Relaxed structures: TaMnIr2

Hydrostatic pressure was applied to TaMnIr2. The atoms and the lattice relaxed at each pressure.

TaMnIr2 (Pmmm), at 2 GPa, spin-polarized, not the ground state, relaxed in PBEsol (VASP):
{"group": "Pmmm", "cell": {"a": 3.749, "b": 3.865, "c": 3.88}, "sites": [["Ir", "1d", 0.5, 0, 0.5], ["Ir", "1f", 0.5, 0.5, 0], ["Mn", "1g", 0, 0.5, 0.5], ["Ta", "1a", 0, 0, 0]]}

TaMnIr2 (Pmmm), at 4 GPa, spin-polarized, not the ground state, relaxed in PBEsol (VASP):
{"group": "Pmmm", "cell": {"a": 3.745, "b": 3.855, "c": 3.868}, "sites": [["Ir", "1d", 0.5, 0, 0.5], ["Ir", "1f", 0.5, 0.5, 0], ["Mn", "1g", 0, 0.5, 0.5], ["Ta", "1a", 0, 0, 0]]}

TaMnIr2 (Pmmm), at 6 GPa, spin-polarized, not the ground state, relaxed in PBEsol (VASP):
{"group": "Pmmm", "cell": {"a": 3.741, "b": 3.845, "c": 3.857}, "sites": [["Ir", "1d", 0.5, 0, 0.5], ["Ir", "1f", 0.5, 0.5, 0], ["Mn", "1g", 0, 0.5, 0.5], ["Ta", "1a", 0, 0, 0]]}

TaMnIr2 (Pmmm), at 8 GPa, spin-polarized, not the ground state, relaxed in PBEsol (VASP):
{"group": "Pmmm", "cell": {"a": 3.736, "b": 3.836, "c": 3.846}, "sites": [["Ir", "1d", 0.5, 0, 0.5], ["Ir", "1f", 0.5, 0.5, 0], ["Mn", "1g", 0, 0.5, 0.5], ["Ta", "1a", 0, 0, 0]]}
